Relaxed structures: Hf2ZrS2Se4

In Hf2ZrS2Se4, one Se atom in 12 (site 4 of 4) was replaced by N, Cl or As. All runs used one cell of 27 atoms, in which the atoms and the lattice relaxed.

Hf2ZrS2Se4 (Cm), relaxed in r2SCAN+D3(BJ) (VASP):
{"group": "Cm", "cell": {"a": 13.795, "b": 3.718, "c": 8.861, "beta": 105.55}, "sites": [["Hf", "2a", 0.1683, 0.5, 0.3291], ["Hf", "2a", 0.3357, 0, 0.667], ["S", "2a", 0.0222, 0.5, 0.807], ["S", "2a", 0.1906, 0, 0.1458], ["Se", "2a", 0.1388, 0, 0.5285], ["Se", "2a", 0.3037, 0.5, 0.862], ["Se", "2a", 0.3646, 0.5, 0.4687], ["Se", "2a", 0.4716, 0, 0.196], ["Zr", "2a", 0.0045, 0, 0.9958]]}

N substituting for Se (site 4 of 4) in Hf2ZrS2Se4 (Cm), 1 in 12, relaxed in r2SCAN+D3(BJ) (VASP):
27
Lattice="-2.4735 0 8.4377 -6.8288 -5.5401 -0.1168 6.8288 -5.5401 0.1168" pbc="T T T"
Zr 0.01 -3.515 0.114
Zr 0.01 -0.179 0.114
S -4.532 -5.477 1.153
S 2.238 -7.387 1.282
S 2.297 -3.757 1.27
N -0.161 -1.847 1.298
Se -0.924 -9.25 1.668
Se -0.924 -5.524 1.668
Hf 1.345 -1.847 2.665
Hf 1.444 -9.244 2.821
Hf 1.444 -5.529 2.821
Se -3.043 -7.387 3.911
Se -3.017 -3.687 3.93
Se 3.811 -5.547 4.047
Se -6.28 -5.567 4.367
Se 0.534 -7.387 4.513
Se 0.549 -3.666 4.484
Hf -3.885 -9.229 5.607
Hf -3.885 -5.545 5.607
Hf -3.93 -1.847 5.627
S -1.698 -1.847 6.75
S -1.709 -9.274 6.847
S -1.709 -5.5 6.847
Se -4.855 -7.387 7.252
Se -4.861 -3.689 7.27
Se 1.968 -5.545 7.386
Zr -2.391 -7.387 8.372

N substituting for Se (site 4 of 4) in Hf2ZrS2Se4 (Cm), 1 in 12, relaxed in PBE+D3(BJ) (VASP):
27
Lattice="-2.4096 0 8.3472 -6.7354 -5.4832 -0.1399 6.7354 -5.4832 0.1399" pbc="T T T"
Zr 0.004 -3.487 0.111
Zr 0.004 -0.168 0.111
S -4.431 -5.426 1.103
S 2.304 -3.713 1.243
S 2.26 -7.311 1.254
N -0.195 -1.828 1.302
Se -0.951 -9.143 1.664
Se -0.951 -5.479 1.664
Hf 1.328 -1.828 2.659
Hf 1.435 -9.149 2.796
Hf 1.435 -5.473 2.796
Se -2.94 -7.311 3.826
Se -2.909 -3.647 3.848
Se 3.827 -5.492 3.988
Se -6.226 -5.506 4.342
Se 0.492 -7.311 4.501
Se 0.51 -3.633 4.482
Hf -3.806 -9.135 5.537
Hf -3.806 -5.487 5.537
Hf -3.852 -1.828 5.557
S -1.612 -1.828 6.663
S -1.615 -9.187 6.753
S -1.615 -5.435 6.753
Se -4.801 -7.311 7.196
Se -4.819 -3.655 7.208
Se 1.917 -5.484 7.348
Zr -2.311 -7.311 8.276

Cl substituting for Se (site 4 of 4) in Hf2ZrS2Se4 (Cm), 1 in 12, relaxed in r2SCAN+D3(BJ) (VASP):
27
Lattice="-2.5388 0 8.4648 -6.9124 -5.5496 -0.0885 6.9124 -5.5496 0.0885" pbc="T T T"
Zr 0.014 -7.399 0.001
S -4.657 -5.566 1.169
S 2.257 -7.399 1.253
S 2.255 -3.683 1.257
Cl -0.765 -1.85 1.618
Se -0.912 -9.281 1.666
Se -0.912 -5.518 1.666
Hf -5.422 -3.694 2.722
Hf -5.335 -7.399 2.77
Hf 1.491 -5.556 2.811
Se -3.064 -3.707 3.947
Se -3.042 -7.399 3.96
Se 3.849 -5.542 4.035
Se -6.351 -5.568 4.397
Se 0.577 -7.399 4.504
Se 0.561 -3.681 4.486
Hf -4.006 -5.541 5.635
Hf -3.956 -1.85 5.621
Hf 2.906 -3.708 5.723
S -1.735 -9.23 6.814
S -1.735 -5.569 6.814
S -1.737 -1.85 6.852
Se -4.94 -7.399 7.276
Se -4.906 -3.69 7.3
Se 2.007 -5.559 7.389
Zr -2.449 -11.019 8.367
Zr -2.449 -3.78 8.367

Cl substituting for Se (site 4 of 4) in Hf2ZrS2Se4 (Cm), 1 in 12, relaxed in PBE+D3(BJ) (VASP):
27
Lattice="-2.4665 0 8.3607 -6.8017 -5.5026 -0.1133 6.8017 -5.5026 0.1133" pbc="T T T"
S -4.533 -5.521 1.112
S 2.271 -7.337 1.22
S 2.268 -3.65 1.226
Cl -0.788 -1.834 1.61
Se -0.939 -9.2 1.661
Se -0.939 -5.474 1.661
Hf -5.246 -7.337 2.717
Hf -5.321 -3.663 2.668
Hf 1.48 -5.508 2.782
Se -2.928 -7.337 3.88
Se -2.947 -3.677 3.866
Se 3.854 -5.494 3.98
Se -6.288 -5.518 4.353
Se 0.531 -7.337 4.482
Se 0.514 -3.653 4.466
Hf -3.872 -1.834 5.546
Hf -3.921 -5.496 5.558
Hf 2.88 -3.675 5.671
S -1.635 -9.151 6.709
S -1.635 -5.522 6.709
S -1.636 -1.834 6.75
Se -4.881 -7.337 7.211
Se -4.848 -3.659 7.233
Se 1.954 -5.512 7.347
Zr -2.375 -10.928 8.263
Zr -2.375 -3.745 8.263
Zr -2.444 -7.337 8.353

As substituting for Se (site 4 of 4) in Hf2ZrS2Se4 (Cm), 1 in 12, relaxed in r2SCAN+D3(BJ) (VASP):
27
Lattice="-2.452 0 8.4484 -6.851 -5.5701 -0.1405 6.851 -5.5701 0.1405" pbc="T T T"
S -4.576 -5.556 1.137
S 2.277 -7.427 1.277
S 2.274 -3.728 1.277
Se -0.882 -9.272 1.665
Se -0.882 -5.582 1.665
As -0.906 -1.857 1.673
Hf -5.359 -3.716 2.683
Hf 1.492 -5.568 2.824
Hf 1.485 -1.857 2.802
Se -2.992 -7.427 3.905
Se -2.988 -3.701 3.903
Se 3.863 -5.583 4.043
Se -6.248 -5.568 4.378
Se 0.591 -7.427 4.517
Se 0.603 -3.716 4.518
Hf -3.87 -9.287 5.591
Hf -3.87 -5.567 5.591
Hf -3.896 -1.857 5.595
S -1.662 -9.29 6.811
S -1.662 -5.563 6.811
S -1.672 -1.857 6.799
Se -4.805 -7.427 7.235
Se -4.826 -3.717 7.232
Se 2.025 -5.567 7.373
Zr -9.244 -5.608 8.301
Zr -2.359 -7.427 8.398
Zr -2.393 -3.676 8.441

As substituting for Se (site 4 of 4) in Hf2ZrS2Se4 (Cm), 1 in 12, relaxed in PBE+D3(BJ) (VASP):
27
Lattice="-2.3775 0 8.3424 -6.7352 -5.5151 -0.1656 6.7352 -5.5151 0.1656" pbc="T T T"
S -4.445 -5.499 1.08
S 2.294 -7.353 1.248
S 2.29 -3.693 1.245
Se -0.913 -9.182 1.658
Se -0.913 -5.525 1.658
As -0.947 -1.838 1.674
Hf -5.261 -7.353 2.608
Hf -5.257 -3.68 2.632
Hf 1.479 -5.512 2.798
Se -2.875 -7.353 3.82
Se -2.869 -3.659 3.816
Se 3.866 -5.533 3.982
Se -6.182 -5.515 4.329
Se 0.54 -7.353 4.494
Se 0.553 -3.677 4.495
Hf -3.783 -9.197 5.515
Hf -3.783 -5.51 5.515
Hf -3.812 -1.838 5.522
S -1.558 -9.203 6.704
S -1.558 -5.504 6.704
S -1.571 -1.838 6.689
Se -4.741 -7.353 7.166
Se -4.765 -3.681 7.167
Se 1.97 -5.511 7.333
Zr -9.044 -5.55 8.165
Zr -2.275 -7.353 8.292
Zr -2.309 -3.641 8.33
